Computed properties of ScPtPdCd (I-4m2)

ScPtPdCd was built from ScPtPdZn (I-4m2) by replacing Zn by Cd.

Method
r2SCAN: meta-GGA DFT (VASP), gave the structure
PBEsol: plane-wave DFT (VASP), relaxed for itself
RPA@r2SCAN: random-phase approximation (VASP), at the r2SCAN geometry
MACE-MPA-0: machine-learned potential, relaxed for itself

Computing times, on virtual CPUs of a shared Intel Xeon server
Method | k-points | One run
r2SCAN (VASP) | 12×12×12 | not given
PBEsol (VASP) | 12×12×12 | not given
RPA@r2SCAN (VASP) | n/a | not given
MACE-MPA-0 | n/a | under 1 s on 1 CPU
PBEsol+DMFT (w2dynamics) | 14×14×14 | 5.7 min on 8 CPUs
One run is the wall time to compute the 4-atom cell from scratch, at fixed geometry with those k-points, plus any analysis of its bands, orbitals and charges, which differs between methods. The RPA's time for a cell covers about twenty starts of its program, on the primitive cell and several k-meshes, which count as one run. DMFT's k-points and times are for primitive cells, which can have fewer atoms, and one run covers its bands and all the iterations of its loop.

The RPA's numerical error is about 5 meV per atom in a crystal with a clear gap and 15 in one without, or at times three times that, so it doesn't resolve smaller differences. The density of states is a broadened average over interpolated bands, and can be 20% or more from the value at the Fermi level itself.

Structure
The crystal is tetragonal (I-4m2). Its primitive cell in POSCAR format:
ScPtPdCd
1.0
-2.1431 2.1431 3.7355
2.1431 -2.1431 3.7355
2.1431 2.1431 -3.7355
Sc Cd Pd Pt
1 1 1 1
Direct
0 0 0
0.5 0.5 0
0.25 0.75 0.5
0.75 0.25 0.5

Properties
Property | r2SCAN | PBEsol | RPA@r2SCAN | MACE-MPA-0
Formation energy (eV/atom) | −0.857 | −0.804 | −0.853 | −0.816
Volume per atom (Å³) | 17.16 | 16.66 | n/a | 17.53
Bulk modulus (GPa) | n/a | n/a | n/a | 126
Density of states within 0.4 eV of E_F (states/eV per atom) | 0.47 | 0.44 | n/a | n/a

It has no band gap in r2SCAN. BEEF-vdW in the program VASP has no result, as it relaxes the crystal to another structure. Dynamical mean-field theory (PBEsol+DMFT in w2dynamics; U = 5.1 eV and J = 0.7 eV on Pd d) describes the paramagnet at 600 K. Such results depend on U and J. The paramagnet is a Fermi liquid. It has a mass enhancement of 1.0 and no large unscreened d moment.

Stability
At 0 K, MACE-MPA-0 finds no imaginary vibration in a supercell of 32 atoms.